Crystal record: MgSn3Zn2O6 (Pm)

The starting structure is that of SnO (Pmn2_1), with 1/6 of the Sn replaced by Mg and 1/3 of the Sn replaced by Zn in one ordered arrangement.

How was it computed?
Structure relaxed by PBE+D3(BJ) in the program VASP. Relaxed separately: the machine-learned potential MACE-MPA-0+D3(BJ).

Computing times, on virtual CPUs of a shared server
Method | k-points | One run
PBE+D3(BJ) (VASP) | 6×8×3 | 4.1 min on 2 CPUs
MACE-MPA-0+D3(BJ) | n/a | under 1 s on 1 CPU
One run is the wall time to compute the 12-atom cell from scratch, at fixed geometry with those k-points, plus any analysis of its bands, orbitals and charges, which differs between methods.

Where are the atoms?
data_MgSn3Zn2O6
_symmetry_space_group_name_H-M 'Pm'
_symmetry_Int_Tables_number 6
_cell_length_a 4.973
_cell_length_b 3.334
_cell_length_c 11.342
_cell_angle_alpha 90
_cell_angle_beta 92.64
_cell_angle_gamma 90
loop_
_atom_site_label
_atom_site_fract_x
_atom_site_fract_y
_atom_site_fract_z
O1 0.7478 0 0.2801
O2 0.7553 0.5 0.0522
O3 0.6375 0 0.6086
O4 0.2999 0.5 0.4006
O5 0.2509 0 0.958
O6 0.1294 0.5 0.6906
Mg1 0.6415 0 0.9735
Zn1 0.4453 0.5 0.5832
Zn2 0.145 0.5 0.0347
Sn1 0.5098 0.5 0.2242
Sn2 0.0129 0 0.438
Sn3 0.9247 0 0.7562

What is known of its stability?
At 0 K, MACE-MPA-0+D3(BJ) finds no imaginary vibration in a supercell of 48 atoms.

What does the calculation predict?
Band gap (eV): PBE+D3(BJ) gives 1.46
Formation energy (eV/atom): PBE+D3(BJ) gives −1.406, MACE-MPA-0+D3(BJ) gives −1.525
Volume per atom (Å³): PBE+D3(BJ) gives 15.65, MACE-MPA-0+D3(BJ) gives 15.18
Bulk modulus (GPa): MACE-MPA-0+D3(BJ) gives 68

In PBE+D3(BJ) the gap is indirect; the valence edge is mainly O p and Sn s.